Relaxed structures: HfSe3

In HfSe3, one Hf atom in 8 was replaced by Cr, Cu or Ru. All runs used one cell of 32 atoms, in which the atoms and the lattice relaxed.

Cr substituting for Hf in HfSe3 (P21/m), 1 in 8, spin-polarized, relaxed in r2SCAN+rVV10:
32
Lattice="-5.4461 7.3859 0.0208 -5.4461 -7.3859 0.0208 4.158 0 9.329" pbc="T T T"
Se -3.558 -2.8 1.55
Se -5.927 0.85 1.624
Se -3.574 0.912 1.575
Se -9.004 0.953 1.571
Se -3.574 4.627 1.575
Se -5.927 4.689 1.624
Se -5.855 -2.975 1.846
Se -0.409 1.129 1.825
Cr -4.379 -4.616 3.219
Hf 0.74 -0.886 3.231
Hf -4.754 2.77 3.214
Hf -4.706 -0.96 3.251
Se -1.988 -4.616 4.172
Se -7.463 -0.926 4.194
Se -2.017 -0.921 4.173
Se -2.165 2.77 4.168
Se -4.713 -2.88 5.128
Se 0.733 1.033 5.108
Se -4.772 0.906 5.194
Se -4.772 4.634 5.194
Hf -2.032 -2.767 6.145
Hf -2.066 0.952 6.111
Hf -2.066 4.588 6.111
Hf -7.478 0.921 6.166
Se -0.813 -4.616 7.723
Se -6.262 -0.951 7.709
Se -0.816 -0.895 7.688
Se -0.839 2.77 7.687
Se -3.173 -4.616 7.798
Se -3.18 -0.92 7.784
Se 2.266 -0.927 7.764
Se -3.201 2.77 7.81

Cr substituting for Hf in HfSe3 (P21/m), 1 in 8, spin-polarized, relaxed in rVV10:
32
Lattice="-5.5078 7.4791 0.004 -5.5078 -7.4791 0.004 4.2342 0 9.407" pbc="T T T"
Se -3.566 -2.843 1.522
Se -3.581 0.926 1.536
Se -9.074 0.973 1.526
Se -3.581 4.684 1.536
Se -5.995 0.853 1.6
Se -5.995 4.756 1.6
Se -5.919 -3.032 1.854
Se -0.411 1.162 1.851
Cr -4.426 -4.674 3.199
Hf -4.737 -0.974 3.237
Hf 0.771 -0.896 3.233
Hf -4.798 2.805 3.189
Se -2.007 -4.674 4.192
Se -7.531 -0.935 4.198
Se -2.023 -0.935 4.194
Se -2.177 2.805 4.182
Se -4.751 -2.921 5.148
Se 0.757 1.051 5.144
Se -4.809 0.919 5.214
Se -4.809 4.69 5.214
Hf -2.045 -6.545 6.206
Hf -2.045 -2.804 6.206
Hf -2.076 0.96 6.17
Hf -2.076 4.65 6.17
Se -0.788 -0.908 7.748
Se -0.813 2.805 7.745
Se -0.793 -4.674 7.793
Se -6.296 -0.962 7.752
Se -3.216 -4.674 7.879
Se -3.228 -0.932 7.86
Se 2.28 -0.938 7.856
Se -3.239 2.805 7.883

Cu substituting for Hf in HfSe3 (P21/m), 1 in 8, relaxed in r2SCAN+rVV10:
32
Lattice="-5.4268 7.4332 0.0079 -5.4268 -7.4332 0.0079 4.1656 0 9.4111" pbc="T T T"
Se -3.505 -2.442 1.307
Se -8.932 0.584 1.315
Se -5.878 0.885 1.622
Se -3.515 1.012 1.623
Se -3.515 4.563 1.623
Se -5.878 4.69 1.622
Se -5.658 -3.02 1.873
Se -0.231 1.161 1.865
Hf -4.637 -0.927 3.223
Hf -4.637 6.502 3.223
Hf -4.778 2.787 3.268
Cu -5.195 -4.646 3.637
Se -1.984 -4.646 4.15
Se -7.396 -0.944 4.208
Se -1.969 -0.914 4.2
Se -2.179 2.787 4.295
Se -4.703 -2.829 5.206
Se -4.704 0.901 5.221
Se 0.724 0.971 5.198
Se -4.704 4.674 5.221
Hf -1.993 -2.828 6.129
Hf -7.419 0.97 6.136
Hf -2.009 0.921 6.207
Hf -2.009 4.653 6.207
Se -0.756 -4.646 7.724
Se -0.803 -0.945 7.746
Se -0.782 2.787 7.742
Se -3.113 -4.646 7.828
Se -3.167 -0.981 7.787
Se -6.229 -0.914 7.754
Se 2.259 -0.877 7.779
Se -3.14 2.787 7.901

Cu substituting for Hf in HfSe3 (P21/m), 1 in 8, relaxed in rVV10:
32
Lattice="-5.4795 7.5462 -0.0075 -5.4795 -7.5462 -0.0075 4.2328 0 9.5102" pbc="T T T"
Se -3.497 -2.424 1.246
Se -8.977 0.538 1.239
Se -5.942 0.911 1.607
Se -3.511 1.043 1.61
Se -3.511 4.616 1.61
Se -5.942 4.748 1.607
Se -5.683 -3.066 1.855
Se -0.203 1.179 1.862
Hf -4.667 -0.928 3.21
Hf -4.667 6.588 3.21
Hf -4.816 2.83 3.269
Cu -5.198 -4.716 3.658
Se -2.012 -4.716 4.184
Se -7.458 -0.961 4.225
Se -1.979 -0.926 4.233
Se -2.191 2.83 4.337
Se -4.74 -2.85 5.254
Se -4.744 0.915 5.26
Se 0.739 0.964 5.261
Se -4.744 4.745 5.26
Hf -2.009 -6.562 6.204
Hf -2.009 -2.871 6.204
Hf -2.026 0.936 6.285
Hf -2.026 4.724 6.285
Se -0.738 -4.716 7.801
Se -0.777 -0.956 7.815
Se -6.256 -0.931 7.808
Se -0.761 2.83 7.818
Se -3.156 -4.716 7.924
Se -3.211 -1 7.884
Se 2.269 -0.887 7.891
Se -3.179 2.83 8.006

Ru substituting for Hf in HfSe3 (P21/m), 1 in 8, relaxed in r2SCAN+rVV10:
32
Lattice="-5.4575 7.3627 0.0209 -5.4575 -7.3627 0.0209 4.1645 0 9.3403" pbc="T T T"
Se -3.585 -2.772 1.479
Se -9.043 0.931 1.5
Se -5.945 0.804 1.632
Se -3.594 0.919 1.574
Se -3.594 4.603 1.574
Se -5.945 4.718 1.632
Se -5.841 -3.046 1.948
Se -0.383 1.205 1.927
Ru -4.305 -4.602 3.201
Hf 0.764 -0.86 3.246
Hf -4.788 2.761 3.204
Hf -4.693 -0.98 3.267
Se -1.982 -4.602 4.189
Se -7.481 -0.914 4.202
Se -2.023 -0.927 4.181
Se -2.216 2.761 4.158
Se -4.715 -2.905 5.126
Se 0.742 1.064 5.105
Se -4.792 0.902 5.197
Se -4.792 4.62 5.197
Hf -2.096 0.955 6.107
Hf -2.096 4.567 6.107
Hf -2.034 -2.76 6.163
Hf -7.491 0.919 6.183
Se -0.816 -4.602 7.749
Se -6.272 -0.967 7.695
Se -0.814 -0.874 7.674
Se -0.862 2.761 7.675
Se -3.18 -4.602 7.809
Se -3.181 -0.916 7.808
Se 2.277 -0.925 7.787
Se -3.228 2.761 7.816

Ru substituting for Hf in HfSe3 (P21/m), 1 in 8, relaxed in rVV10:
32
Lattice="-5.5137 7.4555 0.007 -5.5137 -7.4555 0.007 4.2315 0 9.4326" pbc="T T T"
Se -3.597 -2.8 1.443
Se -9.11 0.936 1.45
Se -3.601 0.934 1.544
Se -3.601 4.658 1.544
Se -6.012 0.816 1.62
Se -6.012 4.775 1.62
Se -5.911 -3.074 1.923
Se -0.398 1.21 1.916
Ru -4.348 -4.66 3.21
Hf -4.825 2.796 3.196
Hf -4.726 -0.993 3.258
Hf 0.788 -0.871 3.251
Se -1.99 -4.66 4.228
Se -7.541 -0.925 4.217
Se -2.028 -0.939 4.21
Se -2.224 2.796 4.19
Se -4.752 -2.931 5.169
Se -4.823 0.913 5.232
Se 0.762 1.067 5.162
Se -4.823 4.679 5.232
Hf -2.042 -6.529 6.243
Hf -2.042 -2.791 6.243
Hf -2.103 0.96 6.188
Hf -2.103 4.632 6.188
Se -0.826 2.796 7.745
Se -0.789 -4.66 7.829
Se -6.292 -0.978 7.761
Se -0.779 -0.886 7.754
Se -3.22 -4.66 7.904
Se -3.252 -0.931 7.882
Se 2.262 -0.933 7.875
Se -3.261 2.796 7.909
